Trigonal Ta2WV2C5 from first principles

This crystal was built from Ta2WMo2C5 (P3m1; itself made from MoC by substitution) by replacing Mo by V.

How was it computed?
We optimised the atoms and lattice with plane-wave r2SCAN in our DFT code, keeping the symmetry. We then ran the hybrid HSE06 (our DFT code) on the result. For comparison we relaxed it with PBEsol (our DFT code) and the machine-learned potential PET-OMat-S.

Computing times, on virtual CPUs of a shared AMD EPYC server
Method | k-points | One run
r2SCAN (our DFT code) | 12×12×2 | 52 s on 1 CPU
PBEsol (our DFT code) | 12×12×2 | 30 s on 1 CPU
rSCAN (GPAW) | 12×12×2 | not given
HSE06 (our DFT code) | 11×11×2 | 53 s on 4 CPUs
PET-OMat-S | n/a | under 1 s on 1 CPU
One run is the wall time to compute the 10-atom cell from scratch, at fixed geometry with those k-points, plus any analysis of its bands, orbitals and charges, which differs between methods.

The formation energy's elemental references include diamond-cubic C. HSE06 tends to make a metal's bands too wide and its moments too large, so a GGA is often nearer to measurement. The density of states is a broadened average over interpolated bands, and can be 20% or more from the value at the Fermi level itself.

Where are the atoms?
The crystal is trigonal (P3m1). Its primitive cell in extended XYZ format, in Å:
10
Lattice="2.9476 0 0 -1.4738 2.5527 0 0 0 13.8321" pbc="T T T"
C 0 1.702 1.249
C 0 1.702 4.19
C 0 1.702 7.122
C 0 1.702 9.71
C 0 1.702 12.328
V 0 0 8.392
V 0 0 10.981
Ta 0 0 2.754
Ta 0 0 5.639
W 0 0 13.711

What is known of its stability?
At 0 K, r2SCAN finds an imaginary vibration in a supercell of 500 atoms, which may only come from too few k-points, though PBEsol finds no imaginary vibration in a supercell of 500 atoms.

What does the calculation predict?
Property | r2SCAN | HSE06 | PBEsol | PET-OMat-S
Formation energy (eV/atom) | −0.213 | n/a | −0.184 | −0.200
Volume per atom (Å³) | 10.41 | n/a | 10.23 | 10.45
Bulk modulus (GPa) | n/a | n/a | 320 | 305
Density of states at E_F (states/eV per atom) | 0.75 | 0.59 | 0.78 | n/a
Shear modulus (GPa) | n/a | n/a | 146 | 152
Debye temperature from elasticity (K) | n/a | n/a | 546 | 558
Highest phonon at Γ (cm⁻¹) | n/a | n/a | 721 | 705

It has no band gap in r2SCAN, and the states at the Fermi level are mainly V d and Ta d. It has none in HSE06 either.